Computed properties of RbK3Hg2O4 (Amm2)

RbK3Hg2O4 was modelled from K2HgO2 (I4/mmm) by replacing 25% of the K by Rb in an ordered pattern.

PBEsol: plane-wave DFT (VASP), gave the structure
mBJ: DFT with a model potential (VASP), at the PBEsol geometry
MACE-MPA-0: machine-learned potential, relaxed for itself

Computing times, on virtual CPUs of a shared server
Method | k-points | One run
PBEsol (VASP) | 5×5×5 | 3.8 min on 1 CPU
mBJ (VASP) | 5×5×5 | 5.1 min on 2 CPUs
MACE-MPA-0 | n/a | under 1 s on 1 CPU
One run is the wall time to compute the 10-atom cell from scratch, at fixed geometry with those k-points, plus any analysis of its bands, orbitals and charges, which differs between methods.

Spin-orbit coupling is left out of the properties listed below, though the crystal holds Hg.

Property | Method and value
Band gap (eV) | PBEsol gives 2.12, mBJ gives 3.63
Formation energy (eV/atom) | PBEsol gives −1.101, MACE-MPA-0 gives −1.165
Volume per atom (Å³) | PBEsol gives 21.94, MACE-MPA-0 gives 23.58
Bulk modulus (GPa) | MACE-MPA-0 gives 30
Harmonic-mean hole mass (m_e) | PBEsol gives 2.39

In PBEsol the gap is direct in this ordered cell; the valence edge is mainly O p.

At 0 K, MACE-MPA-0 finds no imaginary vibration in a supercell of 80 atoms. Its PBEsol energy of mixing from K2HgO2 and Rb2HgO2 in the I4/mmm structure is +6 meV/atom.

The crystal is orthorhombic (Amm2). Its primitive cell in POSCAR format:
RbK3Hg2O4
1.0
5.5992 0 0
0 0 5.5905
-2.7996 -7.0105 0
O Rb K Hg
4 1 3 2
Direct
0.638 0.5 0.276
0.1446 0 0.2891
0.8618 0 0.7236
0.3558 0.5 0.7117
0.83 0.5 0.6599
0.3318 0 0.6636
0.67 0 0.34
0.168 0.5 0.3359
0.0031 0 0.0061
0.497 0.5 0.994

K has 5 O at 2.63 to 2.83 Å; Rb has 5 O at 2.69 to 2.83 Å.